RbFeP3O9 (R3)

The starting structure is that of KNiP3O9 (R3), with Ni replaced by Fe, and K replaced by Rb.

VASP relaxed the atoms and the lattice in PBE+U, with PBE PAW potentials (O, P, Fe_pv, Rb_sv), a 520 eV cutoff, Gaussian smearing of 0.05 eV, U = 5.3 eV on Fe d and 4×4×4 k-points along the computed cell's own vectors. r2SCAN was run once at that geometry, with no U, from the same starting spins. The spins are collinear and spin–orbit coupling is left out, so no moment has an orbital part. An atom's moment is the part within a sphere round it, so the atoms' moments needn't add up to the cell's. In a test, such moments on V to Ni lay typically 0.2 to 0.4 μB from measured ordered moments. In a test, a search of spin orders like the one below ended with antiparallel spins for three in four known antiferromagnets, and with parallel ones for seven in eight ferromagnets.

Computing times, on virtual CPUs of a shared server
Method | k-points | Work | Runs | Total CPU time
PBE+U (VASP) | 4×4×4 | 1 cell of 14 atoms, relaxed | 6 | 2.3 h
r2SCAN (VASP) | 4×4×4 | 1 cell of 14 atoms, fixed geometry | 1 | 12 min
A total includes any relaxation, mostly from another method's geometry, and further runs for band edges, spin states, other properties or references, whose cells and meshes can differ.

The PBE+U formation energy is against the pure elements, each relaxed by the same method but with no U on Fe. It includes the fitted corrections of Wang et al. (2021) that the Materials Project uses: −0.687 eV for each O and −2.256 eV for each Fe. In a test on known compounds, such values lay typically 0.05 eV per atom from measured enthalpies, and over 0.18 in one case of ten. It doesn't show whether the crystal is stable against other compounds.

The crystal is trigonal, R3 (No. 146, hexagonal axes), with a = 10.578 Å, c = 7.221 Å. These and the sites are of the conventional cell, and the computed one has 14 atoms.

Element | Site | Position | Spin moment in PBE+U (μB) | Spin moment in r2SCAN (μB)
O | 9b | 0.4741, 0.2285, 0.1611 | 0.02 | 0.03
O | 9b | 0.0216, 0.6458, 0.2670 | 0.00 | 0.00
O | 9b | 0.1919, 0.1131, 0.1663 | 0.02 | 0.03
P | 9b | 0.3411, 0.2427, 0.1377 | 0.01 | 0.01
Fe | 3a | 0, 0, 0.9979 | 3.77 | 3.69
Rb | 3a | 0, 0, 0.4916 | 0.00 | 0.00

Property | Method and value
Net spin moment of the 14-atom cell | PBE+U gives 4.00 μB, r2SCAN gives 4.00 μB
Formation energy | PBE+U gives −2.582 eV/atom
Volume | PBE+U gives 16.66 Å³ per atom

In PBE+U the state given has parallel spins, and a gap at the computed k-points. Its spins started with sizes of 5 μB on Fe. The crystal was first relaxed from a start with parallel spins, and two other patterns of signs were then tried at that geometry. The first state is the one given. The nearest other had antiparallel spins that cancel, and lay within 1 meV per atom of Fe of it, above or below. So small a difference leaves the true order open. The relaxation kept the symmetry of the atoms and their starting spins. Any distortions of under 0.02 Å were then averaged out.